SrHfSi2O7 (Cmcm)

SrHfSi2O7 was derived from SrTiSi2O7 (Cmcm) by replacing Ti by Hf.

We optimised the atoms and lattice with plane-wave r2SCAN in our DFT code, keeping the symmetry. We then ran the hybrid HSE06 (our DFT code) on the result. For comparison we relaxed it with PBEsol (our DFT code).

Computing times, on virtual CPUs of a shared AMD EPYC server
Method | k-points | One run
r2SCAN (our DFT code) | 4×4×3 | 58 s on 1 CPU
PBEsol (our DFT code) | 4×4×3 | 34 s on 1 CPU
r2SCAN+D3(BJ) (our DFT code) | 4×4×3 | 34 s on 1 CPU
TASK (VASP) | 4×4×3 | not given
HSE12 (VASP) | 3×3×2 | not given
HSE06 (our DFT code) | 3×3×2 | 54 s on 2 CPUs
HSE06+BSE (VASP) | 4×4×3 | not given
One run is the wall time to compute the 22-atom cell from scratch, at fixed geometry with those k-points, plus any analysis of its bands, orbitals and charges, which differs between methods. The time of a method with +BSE in its name includes its semilocal bands and screening, but not the run whose gap it borrows.

data_SrHfSi2O7
_symmetry_space_group_name_H-M 'Cmcm'
_symmetry_Int_Tables_number 63
_cell_length_a 5.476
_cell_length_b 14.44
_cell_length_c 7.202
_cell_angle_alpha 90
_cell_angle_beta 90
_cell_angle_gamma 90
loop_
_atom_site_label
_atom_site_fract_x
_atom_site_fract_y
_atom_site_fract_z
O1 0 0 0
O2 0 0.5241 0.25
O3 0 0.1398 0.25
O4 0.256 0.3462 0.0589
Si1 0 0.1096 0.0292
Hf1 0 0.3968 0.25
Sr1 0 0.6961 0.25

Hf has 5 O at 1.84 to 2.10 Å; Si has 4 O at 1.60 to 1.65 Å.

Band gap (eV): r2SCAN gives 5.33, HSE06 gives 6.29, PBEsol gives 4.56
Formation energy (eV/atom): r2SCAN gives −3.292, PBEsol gives −3.089
Volume per atom (Å³): r2SCAN gives 12.94, PBEsol gives 12.89
Mean static permittivity: r2SCAN gives 9.1, PBEsol gives 10.1
Bulk modulus (GPa): PBEsol gives 95
Harmonic-mean electron mass (m_e): r2SCAN gives 0.456, PBEsol gives 0.447

In r2SCAN the gap is indirect; the valence edge is mainly O p. TASK in the program VASP disagrees on the harmonic-mean electron mass, giving 1.718 m_e. TASK in the program GPAW has no result, as it didn't converge within the allowed steps. Excitons were added by the Bethe-Salpeter equation (HSE06+BSE, in VASP), on PBEsol bands moved rigidly to the gap of HSE06. In tests, such excitons' binding energies lay up to 35% above those of published calculations. The ions are held still. In a polar crystal their screening weakens the real binding, at times severalfold if it is well under 1 eV. The equation's k-mesh and limited bands can put its refractive index 5% off, or 10% near the absorption edge. HSE06's gap is often 1 to 3 eV too narrow in a wide-gap crystal, and about 1 eV in a thin film, which puts the excitons too low by as much, and an index up to 15% too high. In HSE06+BSE, the lowest direct exciton's binding energy is 1.42 eV, the lowest bright exciton's energy is 4.93 eV and the mean refractive index at 589 nm is 1.80. The binding energy counts from the smallest direct gap, and that exciton is bright.

At 0 K, r2SCAN finds no imaginary vibration at the zone centre.